Relaxed structures: Ag5Cu

One point defect at a time was put into Ag5Cu: Cu vacancy; Ag vacancy (site 3 of 3); Ag interstitial. The perfect cell has 24 atoms. Its lattice was held, and the atoms relaxed.

A neutral Cu vacancy in Ag5Cu (P4/mmm), 24-atom cell, relaxed in r2SCAN:
{"group": "I4/mmm", "cell": {"a": 5.773, "c": 23.494}, "sites": [["Ag", "4e", 0, 0, 0.161], ["Ag", "4e", 0, 0, 0.3387], ["Ag", "8f", 0.25, 0.25, 0.25], ["Ag", "8g", 0, 0.5, 0.1607], ["Ag", "16m", 0.2467, 0.2467, 0.0718], ["Cu", "2b", 0, 0, 0.5], ["Cu", "4c", 0, 0.5, 0]]}

A neutral Cu vacancy in Ag5Cu (P4/mmm), 24-atom cell, relaxed in PBEsol:
{"group": "I4/mmm", "cell": {"a": 5.703, "c": 23.292}, "sites": [["Ag", "4e", 0, 0, 0.1614], ["Ag", "4e", 0, 0, 0.3385], ["Ag", "8f", 0.25, 0.25, 0.25], ["Ag", "8g", 0, 0.5, 0.161], ["Ag", "16m", 0.2469, 0.2469, 0.0724], ["Cu", "2b", 0, 0, 0.5], ["Cu", "4c", 0, 0.5, 0]]}

A neutral Ag vacancy (site 3 of 3) in Ag5Cu (P4/mmm), 24-atom cell, relaxed in r2SCAN:
{"group": "I4mm", "cell": {"a": 5.773, "c": 23.494}, "sites": [["Ag", "2a", 0, 0, 0.0002], ["Ag", "2a", 0, 0, 0.1726], ["Ag", "2a", 0, 0, 0.4978], ["Ag", "2a", 0, 0, 0.6834], ["Ag", "2a", 0, 0, 0.8181], ["Ag", "4b", 0, 0.5, 0.1784], ["Ag", "4b", 0, 0.5, 0.3241], ["Ag", "4b", 0, 0.5, 0.4983], ["Ag", "8c", 0.2468, 0.2468, 0.588], ["Ag", "8c", 0.2492, 0.2492, 0.4093], ["Cu", "8c", 0.2272, 0.2272, 0.2532]]}

A neutral Ag vacancy (site 3 of 3) in Ag5Cu (P4/mmm), 24-atom cell, relaxed in PBEsol:
{"group": "I4mm", "cell": {"a": 5.703, "c": 23.292}, "sites": [["Ag", "2a", 0, 0, 0.0001], ["Ag", "2a", 0, 0, 0.1727], ["Ag", "2a", 0, 0, 0.498], ["Ag", "2a", 0, 0, 0.6817], ["Ag", "2a", 0, 0, 0.8197], ["Ag", "4b", 0, 0.5, 0.1775], ["Ag", "4b", 0, 0.5, 0.3247], ["Ag", "4b", 0, 0.5, 0.4984], ["Ag", "8c", 0.2473, 0.2473, 0.5878], ["Ag", "8c", 0.2491, 0.2491, 0.4098], ["Cu", "8c", 0.2306, 0.2306, 0.2529]]}

A neutral Ag interstitial in Ag5Cu (P4/mmm), 24-atom cell, relaxed in r2SCAN:
{"group": "Fmm2", "cell": {"a": 8.164, "b": 23.494, "c": 8.164}, "sites": [["Ag", "4a", 0, 0, 0.0099], ["Ag", "8b", 0.25, 0.25, 0.0198], ["Ag", "8c", 0, 0.087, 0.2426], ["Ag", "8c", 0, 0.0921, 0.7939], ["Ag", "8c", 0, 0.1659, 0.5179], ["Ag", "8c", 0, 0.171, 0.0232], ["Ag", "8c", 0, 0.2487, 0.7702], ["Ag", "16e", 0.2263, 0.0753, 0.5186], ["Ag", "16e", 0.2469, 0.1667, 0.2698], ["Cu", "4a", 0, 0, 0.4061], ["Cu", "4a", 0, 0, 0.6691], ["Cu", "8d", 0.2385, 0, 0.2629]]}

A neutral Ag interstitial in Ag5Cu (P4/mmm), 24-atom cell, relaxed in PBEsol:
{"group": "Fmm2", "cell": {"a": 8.065, "b": 23.292, "c": 8.065}, "sites": [["Ag", "4a", 0, 0, 0.0095], ["Ag", "8b", 0.25, 0.25, 0.0198], ["Ag", "8c", 0, 0.0869, 0.2427], ["Ag", "8c", 0, 0.0922, 0.7937], ["Ag", "8c", 0, 0.166, 0.5179], ["Ag", "8c", 0, 0.171, 0.0233], ["Ag", "8c", 0, 0.2487, 0.7702], ["Ag", "16e", 0.2268, 0.0758, 0.5184], ["Ag", "16e", 0.2468, 0.1668, 0.2698], ["Cu", "4a", 0, 0, 0.4075], ["Cu", "4a", 0, 0, 0.6708], ["Cu", "8d", 0.2374, 0, 0.262]]}
